Relaxed structures: Zn8SSe7

One point defect at a time was put into Zn8SSe7: Zn vacancy (site 6 of 8); Zn vacancy (site 8 of 8); Zn interstitial. The perfect cell has 48 atoms. Its lattice was held, and the atoms relaxed.

Zn8SSe7 (R3m), relaxed in r2SCAN:
{"group": "R3m", "cell": {"a": 3.982, "c": 78.044}, "sites": [["S", "3a", 0, 0, 0.4064], ["Se", "3a", 0, 0, 0.0324], ["Se", "3a", 0, 0, 0.1554], ["Se", "3a", 0, 0, 0.2816], ["Se", "3a", 0, 0, 0.5308], ["Se", "3a", 0, 0, 0.657], ["Se", "3a", 0, 0, 0.78], ["Se", "3a", 0, 0, 0.9062], ["Zn", "3a", 0, 0, 0.001], ["Zn", "3a", 0, 0, 0.124], ["Zn", "3a", 0, 0, 0.2502], ["Zn", "3a", 0, 0, 0.3765], ["Zn", "3a", 0, 0, 0.4994], ["Zn", "3a", 0, 0, 0.6256], ["Zn", "3a", 0, 0, 0.7485], ["Zn", "3a", 0, 0, 0.8748]]}

Zn8SSe7 (R3m), relaxed in PBEsol:
{"group": "R3m", "cell": {"a": 3.959, "c": 77.601}, "sites": [["S", "3a", 0, 0, 0.5936], ["Se", "3a", 0, 0, 0.0938], ["Se", "3a", 0, 0, 0.22], ["Se", "3a", 0, 0, 0.343], ["Se", "3a", 0, 0, 0.4692], ["Se", "3a", 0, 0, 0.7184], ["Se", "3a", 0, 0, 0.8446], ["Se", "3a", 0, 0, 0.9676], ["Zn", "3a", 0, 0, 0.1252], ["Zn", "3a", 0, 0, 0.2515], ["Zn", "3a", 0, 0, 0.3744], ["Zn", "3a", 0, 0, 0.5006], ["Zn", "3a", 0, 0, 0.6235], ["Zn", "3a", 0, 0, 0.7498], ["Zn", "3a", 0, 0, 0.876], ["Zn", "3a", 0, 0, 0.999]]}

A neutral Zn vacancy (site 6 of 8) in Zn8SSe7 (R3m), 48-atom cell, relaxed in r2SCAN:
47
Lattice="0 6.8968 0 5.9728 -3.4484 0 -1.9909 -1.1495 -26.0147" pbc="T T T"
Se 3.981 -2.299 -25.27
Se 1.991 1.149 -25.27
Se 0 4.598 -25.27
Zn 3.982 -2.298 -22.816
Zn 1.991 1.149 -22.816
Zn 0 4.598 -22.816
Se 0 0 -21.969
Se 3.982 0 -21.967
Se 1.991 3.448 -21.969
Zn 0 0 -19.509
Zn 3.982 0 -19.506
Zn 1.991 3.449 -19.509
Se 1.99 -1.15 -18.668
Se 0.002 2.299 -18.668
Se 3.982 2.3 -18.668
Zn 1.993 -1.148 -16.197
Zn 0 2.3 -16.197
Zn 3.983 2.298 -16.197
Se 3.983 -2.296 -15.371
Se 1.994 1.149 -15.371
Se -0.001 4.597 -15.371
Zn 3.983 -2.242 -12.88
Zn 2.04 1.122 -12.88
Zn -0.048 4.57 -12.88
Se 0.001 0 -12.105
Se 1.992 3.449 -12.105
Se 3.983 0.001 -11.999
Zn 0 0 -9.607
Zn 1.991 3.448 -9.607
Se 2.075 -1.101 -8.918
Se 3.982 2.201 -8.918
Se -0.085 2.347 -8.918
Zn 1.989 -1.15 -6.487
Zn -0.001 2.298 -6.487
Zn 3.981 2.298 -6.487
S 3.981 -2.301 -5.744
S 1.988 1.15 -5.744
S 0 4.598 -5.744
Zn 3.981 -2.301 -3.422
Zn 1.989 1.15 -3.422
Zn 0.001 4.598 -3.422
Se -0.001 0 -2.555
Se 3.981 -0.001 -2.559
Se 1.99 3.448 -2.555
Zn 0 0 -0.107
Zn 3.982 0 -0.111
Zn 1.991 3.448 -0.107

A neutral Zn vacancy (site 6 of 8) in Zn8SSe7 (R3m), 48-atom cell, relaxed in PBEsol:
47
Lattice="0 6.8571 0 5.9384 -3.4285 0 -1.9795 -1.1428 -25.867" pbc="T T T"
Se 3.958 -2.285 -25.133
Se 1.979 1.142 -25.133
Se 0 4.571 -25.133
Zn 3.959 -2.285 -22.689
Zn 1.98 1.142 -22.689
Zn 0 4.571 -22.689
Se 0 0 -21.843
Se 3.959 0 -21.84
Se 1.979 3.428 -21.843
Zn 0 0 -19.394
Zn 3.959 0 -19.389
Zn 1.98 3.429 -19.394
Se 1.978 -1.144 -18.552
Se 0.002 2.285 -18.552
Se 3.959 2.288 -18.552
Zn 1.98 -1.143 -16.093
Zn 0.001 2.286 -16.093
Zn 3.96 2.287 -16.093
Se 3.96 -2.281 -15.264
Se 1.984 1.141 -15.264
Se -0.003 4.57 -15.264
Zn 3.96 -2.218 -12.788
Zn 2.039 1.11 -12.788
Zn -0.057 4.538 -12.788
Se 0.001 0 -12.023
Se 1.98 3.429 -12.023
Se 3.96 0.001 -11.86
Zn 0 0 -9.533
Zn 1.98 3.429 -9.533
Se 2.1 -1.073 -8.89
Se 3.959 2.147 -8.89
Se -0.12 2.355 -8.89
Zn 1.979 -1.143 -6.468
Zn -0.001 2.285 -6.468
Zn 3.958 2.285 -6.468
S 3.958 -2.29 -5.732
S 1.975 1.144 -5.732
S 0.002 4.573 -5.732
Zn 3.958 -2.289 -3.421
Zn 1.977 1.144 -3.421
Zn 0.002 4.572 -3.421
Se -0.001 0 -2.553
Se 3.958 0 -2.559
Se 1.979 3.428 -2.553
Zn 0 0 -0.117
Zn 3.958 0 -0.122
Zn 1.979 3.428 -0.117

A neutral Zn vacancy (site 8 of 8) in Zn8SSe7 (R3m), 48-atom cell, spin-polarized, relaxed in r2SCAN:
47
Lattice="0 6.8968 0 5.9728 -3.4484 0 -1.9909 -1.1495 -26.0147" pbc="T T T"
Se 3.979 -2.301 -25.294
Se 1.991 1.153 -25.294
Se 0.003 4.596 -25.294
Zn 3.984 -2.298 -22.85
Zn 1.991 1.147 -22.85
Zn -0.002 4.599 -22.85
Se 0 0 -21.996
Se 3.982 0 -21.996
Se 1.991 3.448 -22
Zn 0 0 -19.543
Zn 3.982 0 -19.543
Zn 1.991 3.448 -19.547
Se 1.991 -1.15 -18.7
Se 0.001 2.299 -18.7
Se 3.981 2.299 -18.7
Zn 1.991 -1.15 -16.241
Zn 0.001 2.299 -16.241
Zn 3.982 2.299 -16.241
Se 3.982 -2.299 -15.403
Se 1.991 1.149 -15.403
Se 0 4.598 -15.403
Zn 3.982 -2.299 -12.938
Zn 1.991 1.149 -12.938
Zn 0 4.598 -12.938
Se 0 0 -12.107
Se 3.982 0 -12.107
Se 1.991 3.448 -12.107
Zn -0.005 0.003 -9.633
Zn 3.982 -0.005 -9.633
Zn 1.995 3.451 -9.633
Se 1.988 -1.148 -8.818
Se 0.002 2.3 -8.817
Se 3.982 2.296 -8.818
Zn 2.035 -1.175 -6.312
Zn -0.044 2.273 -6.312
Zn 3.982 2.35 -6.312
S 3.982 -2.299 -5.676
S 1.991 1.149 -5.685
S 0 4.598 -5.685
Zn 1.991 1.149 -3.332
Zn 0 4.598 -3.332
Se 3.982 -0.085 -2.578
Se -0.073 0.042 -2.578
Se 2.064 3.491 -2.578
Zn 0.004 -0.002 -0.171
Zn 3.982 0.004 -0.171
Zn 1.987 3.446 -0.172

A neutral Zn vacancy (site 8 of 8) in Zn8SSe7 (R3m), 48-atom cell, spin-polarized, relaxed in PBEsol:
47
Lattice="0 6.8571 0 5.9384 -3.4285 0 -1.9795 -1.1428 -25.867" pbc="T T T"
Se 3.957 -2.287 -25.165
Se 1.979 1.145 -25.165
Se 0.002 4.57 -25.165
Zn 3.962 -2.284 -22.734
Zn 1.979 1.14 -22.734
Zn -0.003 4.573 -22.734
Se 0 0 -21.879
Se 3.959 0 -21.879
Se 1.979 3.429 -21.886
Zn 0 0 -19.44
Zn 3.959 0 -19.44
Zn 1.98 3.429 -19.445
Se 1.98 -1.144 -18.597
Se 0.001 2.286 -18.597
Se 3.958 2.286 -18.597
Zn 1.98 -1.143 -16.152
Zn 0.001 2.286 -16.152
Zn 3.959 2.286 -16.152
Se 3.959 -2.286 -15.312
Se 1.979 1.143 -15.313
Se 0 4.572 -15.313
Zn 3.959 -2.286 -12.861
Zn 1.979 1.143 -12.861
Zn 0 4.571 -12.861
Se 0 0 -12.029
Se 3.959 0 -12.029
Se 1.979 3.428 -12.029
Zn -0.004 0.002 -9.568
Zn 3.959 -0.004 -9.568
Zn 1.983 3.431 -9.568
Se 1.978 -1.142 -8.751
Se 0.001 2.286 -8.751
Se 3.959 2.284 -8.751
Zn 2.028 -1.171 -6.257
Zn -0.048 2.258 -6.257
Zn 3.959 2.341 -6.257
S 3.959 -2.286 -5.598
S 1.979 1.143 -5.646
S 0 4.571 -5.646
Zn 1.98 1.143 -3.299
Zn 0 4.572 -3.299
Se 3.959 -0.125 -2.584
Se -0.108 0.063 -2.584
Se 2.087 3.491 -2.584
Zn 0.004 -0.003 -0.189
Zn 3.959 0.005 -0.189
Zn 1.975 3.426 -0.189

A neutral Zn interstitial in Zn8SSe7 (R3m), 48-atom cell, relaxed in r2SCAN (doubtful: the result may have an error that comes from the set-up or the analysis):
49
Lattice="0 6.8968 0 5.9728 -3.4484 0 -1.9909 -1.1495 -26.0147" pbc="T T T"
Se 3.985 -2.25 -25.231
Se 1.991 1.192 -25.231
Se -0.004 4.647 -25.231
Zn 3.983 -2.252 -22.801
Zn 1.991 1.195 -22.801
Zn -0.001 4.645 -22.801
Se 0 0.047 -21.993
Se 3.982 0.047 -21.993
Se 1.991 3.495 -21.996
Zn 0 0.047 -19.563
Zn 3.982 0.047 -19.563
Zn 1.991 3.495 -19.565
Se 1.991 -1.103 -18.756
Se 0 2.346 -18.756
Se 3.982 2.346 -18.756
Zn 1.973 -1.093 -16.326
Zn 3.982 2.325 -16.326
Zn 0.018 2.356 -16.326
Se 3.982 -2.252 -15.546
Se 1.991 1.196 -15.504
Se 0 4.645 -15.504
Zn 3.982 -2.252 -13.163
Zn 1.991 1.196 -13.067
Zn 0 4.645 -13.067
Se 0.048 0.019 -12.203
Se 3.982 0.103 -12.203
Se 1.942 3.467 -12.203
Zn 3.982 -2.252 -10.644
Zn 3.982 0 -9.555
Zn -0.041 0.07 -9.555
Zn 2.032 3.519 -9.555
Se 1.9 -1.05 -8.683
Se 3.982 2.241 -8.683
Se 0.091 2.398 -8.683
Zn 1.963 -1.086 -6.238
Zn 3.982 2.313 -6.238
Zn 0.028 2.362 -6.239
S 3.982 -2.252 -5.635
S 1.991 1.196 -5.558
S 0 4.645 -5.558
Zn 3.982 -2.252 -3.308
Zn 1.991 1.196 -3.243
Zn 0 4.645 -3.243
Se 3.982 0.036 -2.453
Se -0.009 0.052 -2.453
Se 2 3.501 -2.453
Zn 5.967 -3.398 -0.023
Zn 3.982 0.041 -0.023
Zn 1.996 3.499 -0.023

A neutral Zn interstitial in Zn8SSe7 (R3m), 48-atom cell, relaxed in PBEsol (doubtful: the result may have an error that comes from the set-up or the analysis):
49
Lattice="0 6.8571 0 5.9384 -3.4285 0 -1.9795 -1.1428 -25.867" pbc="T T T"
Se 3.962 -2.238 -25.09
Se 1.979 1.185 -25.091
Se -0.004 4.62 -25.091
Zn 3.96 -2.239 -22.67
Zn 1.98 1.188 -22.671
Zn 0 4.618 -22.671
Se 0.001 0.046 -21.865
Se 3.959 0.047 -21.865
Se 1.98 3.475 -21.868
Zn 0.002 0.046 -19.446
Zn 3.96 0.048 -19.446
Zn 1.979 3.475 -19.448
Se 1.982 -1.097 -18.641
Se 0 2.332 -18.641
Se 3.959 2.334 -18.641
Zn 1.97 -1.09 -16.222
Zn 0.011 2.339 -16.222
Zn 3.959 2.322 -16.222
Se 3.96 -2.238 -15.422
Se 1.98 1.19 -15.412
Se 0 4.619 -15.412
Zn 3.96 -2.239 -13.036
Zn 1.98 1.19 -12.994
Zn 0 4.619 -12.994
Se 0.057 0.014 -12.121
Se 3.959 0.113 -12.121
Se 1.923 3.443 -12.121
Zn 3.959 -2.239 -10.525
Zn 0.002 0.046 -9.536
Zn 3.958 0.05 -9.537
Zn 1.976 3.474 -9.536
Se 1.92 -1.062 -8.647
Se 3.958 2.264 -8.647
Se 0.059 2.367 -8.647
Zn 1.954 -1.082 -6.207
Zn 0.024 2.346 -6.207
Zn 3.958 2.304 -6.207
S 3.958 -2.239 -5.611
S 1.979 1.189 -5.543
S -0.001 4.618 -5.543
Zn 3.958 -2.24 -3.296
Zn 1.979 1.189 -3.238
Zn -0.001 4.618 -3.238
Se 3.958 0.036 -2.447
Se -0.009 0.051 -2.447
Se 1.987 3.48 -2.447
Zn 5.933 -3.379 -0.027
Zn 3.959 0.04 -0.027
Zn 1.984 3.477 -0.027
